Relaxed structures: Pb2SnTiO6

Hydrostatic pressure was applied to Pb2SnTiO6. The atoms and the lattice relaxed at each pressure.

Pb2SnTiO6 (P4/mmm), at 12 GPa, relaxed in PBEsol (VASP):
{"group": "P4/mmm", "cell": {"a": 3.929, "c": 7.816}, "sites": [["O", "2e", 0, 0.5, 0.5], ["O", "2f", 0, 0.5, 0], ["O", "2h", 0.5, 0.5, 0.2411], ["Pb", "2g", 0, 0, 0.2409], ["Sn", "1d", 0.5, 0.5, 0.5], ["Ti", "1c", 0.5, 0.5, 0]]}
